Relaxed structures: CdZnTe2

In CdZnTe2, a fraction x of the Te atoms was replaced by S. Every composition used one cell of 16 atoms with 8 of these sites, and the atoms and the lattice relaxed.

CdZnTe2 (Cm), relaxed in PBEsol (VASP):
{"group": "Cm", "cell": {"a": 7.654, "b": 4.425, "c": 14.66, "beta": 90.01}, "sites": [["Cd", "2a", 0.1667, 0.5, 0.0044], ["Cd", "2a", 0.3337, 0, 0.7402], ["Te", "2a", 0.1661, 0.5, 0.3131], ["Te", "2a", 0.1672, 0.5, 0.814], ["Te", "2a", 0.3332, 0, 0.0781], ["Te", "2a", 0.3335, 0, 0.5491], ["Zn", "2a", 0.167, 0.5, 0.4934], ["Zn", "2a", 0.3325, 0, 0.2576]]}

Cd2Zn2Te3S (Cm), relaxed in PBEsol (VASP):
{"group": "Cm", "cell": {"a": 29.446, "b": 4.31, "c": 7.443, "beta": 104.54}, "sites": [["Cd", "2a", 0.0044, 0.5, 0.8376], ["Cd", "2a", 0.1268, 0.5, 0.2667], ["Cd", "2a", 0.1271, 0, 0.8184], ["Cd", "2a", 0.4982, 0.5, 0.3347], ["S", "2a", 0.0934, 0.5, 0.9208], ["S", "2a", 0.3446, 0.5, 0.1776], ["Te", "2a", 0.0947, 0, 0.4319], ["Te", "2a", 0.2244, 0.5, 0.3829], ["Te", "2a", 0.2262, 0, 0.9024], ["Te", "2a", 0.3421, 0, 0.6739], ["Te", "2a", 0.4592, 0, 0.1247], ["Te", "2a", 0.4607, 0.5, 0.6341], ["Zn", "2a", 0.2504, 0, 0.5844], ["Zn", "2a", 0.2622, 0.5, 0.0962], ["Zn", "2a", 0.3675, 0, 0.052], ["Zn", "2a", 0.3681, 0.5, 0.5117]]}

Cd2Zn2TeS3 (Cm), relaxed in PBEsol (VASP):
{"group": "Cm", "cell": {"a": 27.804, "b": 4.066, "c": 7.023, "beta": 104.6}, "sites": [["Cd", "2a", 0.3652, 0, 0.0334], ["Cd", "2a", 0.3805, 0.5, 0.5427], ["Cd", "2a", 0.4984, 0, 0.8634], ["Cd", "2a", 0.4999, 0.5, 0.3054], ["S", "2a", 0.043, 0.5, 0.2172], ["S", "2a", 0.1555, 0, 0.4872], ["S", "2a", 0.1575, 0.5, 0.9896], ["S", "2a", 0.2708, 0, 0.9383], ["S", "2a", 0.4058, 0.5, 0.2241], ["S", "2a", 0.4063, 0, 0.7517], ["Te", "2a", 0.0389, 0, 0.7024], ["Te", "2a", 0.2772, 0.5, 0.4434], ["Zn", "2a", 0.1303, 0.5, 0.296], ["Zn", "2a", 0.1349, 0, 0.8011], ["Zn", "2a", 0.242, 0, 0.5935], ["Zn", "2a", 0.2438, 0.5, 0.0606]]}

CdZnS2 (Cm), relaxed in PBEsol (VASP):
{"group": "Cm", "cell": {"a": 6.818, "b": 3.939, "c": 13.071, "beta": 90.02}, "sites": [["Cd", "2a", 0.1666, 0.5, 0.9939], ["Cd", "2a", 0.3336, 0, 0.2624], ["S", "2a", 0.1669, 0.5, 0.1853], ["S", "2a", 0.1671, 0.5, 0.6869], ["S", "2a", 0.3326, 0, 0.4548], ["S", "2a", 0.3332, 0, 0.9174], ["Zn", "2a", 0.1659, 0.5, 0.509], ["Zn", "2a", 0.334, 0, 0.7403]]}
